Monoclinic ZrTi5C2N2 from first principles

This crystal was derived from HfTi5C2N2 (C2; itself made from Ti3N2 by substitution) by replacing Hf by Zr.

We optimised the atoms and lattice with plane-wave r2SCAN in VASP, keeping the symmetry. For comparison we relaxed it with PBEsol (Quantum ESPRESSO) and the machine-learned potential MACE-MPA-0.

Computing times, on virtual CPUs of a shared AMD EPYC server
Method | k-points | One run
r2SCAN (VASP) | 7×7×6 | not given
PBEsol (Quantum ESPRESSO) | 7×7×6 | 3.1 min on 8 CPUs
revTPSS (VASP) | 7×7×6 | not given
MACE-MPA-0 | n/a | under 1 s on 1 CPU
One run is the wall time to compute the 10-atom cell from scratch, at fixed geometry with those k-points, plus any analysis of its bands, orbitals and charges, which differs between methods.

The formation energy's elemental references include diamond-cubic C. The density of states is a broadened average over interpolated bands, and can be 20% or more from the value at the Fermi level itself.

Property | Method and value
Formation energy (eV/atom) | r2SCAN gives −1.196, PBEsol gives −1.171, MACE-MPA-0 gives −1.100
Volume per atom (Å³) | r2SCAN gives 12.16, PBEsol gives 11.85, MACE-MPA-0 gives 12.16
Bulk modulus (GPa) | MACE-MPA-0 gives 198
Density of states at E_F (states/eV per atom) | r2SCAN gives 0.74, PBEsol gives 0.76

It has no band gap in r2SCAN, and the states at the Fermi level are mainly Ti d.

At 0 K, MACE-MPA-0 finds no imaginary vibration in a supercell of 80 atoms.

The crystal is monoclinic, C2 (No. 5), with a = 9.175 Å, b = 5.355 Å, c = 5.882 Å, β = 122.7°. Its sites are C 4c (0.091, 0.242, 0.778); N 4c (0.094, 0.756, 0.265); Ti 4c (0.159, 0.907, 0.003), 2a (0, 0.430, 0), 4c (0.162, 0.090, 0.501); Zr 2b (0, 0.582, 1/2).